Relaxed structures: BaFeO3

In BaFeO3, one Ba atom in 8 was replaced by Zr, Lu or Ta. All runs used one cell of 40 atoms, in which the atoms and the lattice relaxed.

Zr substituting for Ba in BaFeO3 (Pm-3m), 1 in 8, spin-polarized, relaxed in PBEsol:
40
Lattice="7.6908 0 0 0 7.6913 0 0 0 7.8581" pbc="T T T"
Ba 0.003 3.843 0.023
Ba 3.848 3.845 0.032
Ba 3.848 7.689 0.023
O 3.848 1.918 1.904
O 1.922 3.844 1.904
O 5.774 3.844 1.904
O 3.848 5.77 1.904
O 0.003 1.924 2.013
Fe 1.892 1.887 1.952
Fe 5.804 1.887 1.952
O 0.003 5.763 2.014
Fe 1.892 5.799 1.952
Fe 5.804 5.799 1.952
O 1.929 7.689 2.013
O 5.767 7.689 2.013
Ba 0.003 7.689 3.826
Ba 0.003 3.844 3.922
Ba 3.848 3.844 3.888
Ba 3.848 7.689 3.922
O 1.945 1.94 3.979
O 5.751 1.94 3.979
O 1.945 5.747 3.979
O 5.751 5.747 3.979
O 0.003 1.752 5.949
Fe 1.946 1.941 5.877
Fe 5.75 1.941 5.877
Fe 1.946 5.746 5.877
Fe 5.75 5.746 5.877
O 0.003 5.935 5.948
O 1.757 7.689 5.949
O 5.94 7.689 5.949
O 3.848 1.901 5.955
O 1.906 3.844 5.955
O 5.791 3.844 5.955
O 3.848 5.786 5.955
Zr 0.003 7.689 7.249
O 1.695 1.69 7.838
O 6.001 1.69 7.838
O 1.695 5.997 7.838
O 6.002 5.997 7.838

Lu substituting for Ba in BaFeO3 (Pm-3m), 1 in 8, spin-polarized, relaxed in PBEsol:
40
Lattice="7.7227 -0.0002 0 -0.0002 7.7227 0.0001 0 0.0001 7.7718" pbc="T T T"
Ba 3.856 0.003 0.018
O 1.81 1.818 0.004
O 5.9 1.82 0.005
Ba 3.856 3.863 0.026
Ba 7.717 3.864 0.018
O 1.809 5.911 0.004
O 5.902 5.909 0.006
O 1.893 0 1.935
O 5.818 0.006 1.934
Fe 1.902 1.91 1.935
O 3.852 1.925 1.926
Fe 5.81 1.911 1.935
O 7.72 1.901 1.935
O 1.917 3.867 1.926
O 5.795 3.86 1.926
Fe 1.902 5.817 1.935
O 3.858 5.803 1.926
Fe 5.809 5.818 1.936
O 7.715 5.826 1.935
Ba 7.717 0.003 3.843
Ba 3.856 0.003 3.892
O 1.922 1.931 3.919
O 5.789 1.93 3.918
Ba 3.856 3.864 3.877
Ba 7.717 3.864 3.892
O 1.922 5.797 3.919
O 5.789 5.798 3.918
Fe 1.929 1.937 5.838
Fe 5.783 1.937 5.838
Fe 1.929 5.791 5.838
Fe 5.783 5.791 5.838
O 1.815 0.003 5.919
O 5.897 0.002 5.92
O 7.717 1.823 5.919
O 3.856 1.919 5.865
O 1.911 3.864 5.866
O 5.801 3.865 5.865
O 3.856 5.809 5.866
O 7.717 5.905 5.919
Lu 7.718 0.001 7.424

Ta substituting for Ba in BaFeO3 (Pm-3m), 1 in 8, spin-polarized, relaxed in PBEsol:
40
Lattice="7.68 -0.0546 0.0047 -0.0546 7.7428 -0.0375 0.0047 -0.0375 7.8899" pbc="T T T"
Ba 3.771 3.801 0.004
Ba 7.624 3.941 0.011
O 1.88 5.732 -0.024
O 6.476 6.568 -0.001
Ba 3.765 7.68 -0.017
O 7.603 1.455 1.551
Fe 1.908 1.817 1.94
O 3.8 1.909 1.943
O 1.823 3.732 1.939
O 5.79 3.758 1.886
O 3.879 5.704 1.864
Fe 1.877 5.769 1.926
O 1.932 7.67 1.942
Fe 5.684 1.834 1.999
O 5.616 -0.028 2.149
O -0.004 5.755 2.098
Fe 5.787 5.83 2.052
O 5.746 1.928 3.937
Ba -0.006 3.825 3.905
Ba 3.785 3.836 3.899
O 5.688 5.715 3.941
Ba -0.024 7.704 3.854
Ba 3.755 7.666 3.94
O 1.857 1.846 3.965
O 1.946 5.779 4.012
Fe 5.663 1.943 5.808
O 7.634 5.568 5.767
Fe 5.792 5.772 5.816
O 6.023 0.03 5.944
O 3.786 1.789 5.912
Fe 1.897 1.912 5.881
O 1.943 3.782 5.916
Fe 1.831 5.717 5.941
O 7.613 1.877 6.045
O 5.659 3.818 5.965
O 3.897 5.843 5.999
O 1.383 7.694 6.171
Ta 7.486 0.461 7.552
O 1.69 1.718 7.842
O 5.873 1.675 7.805
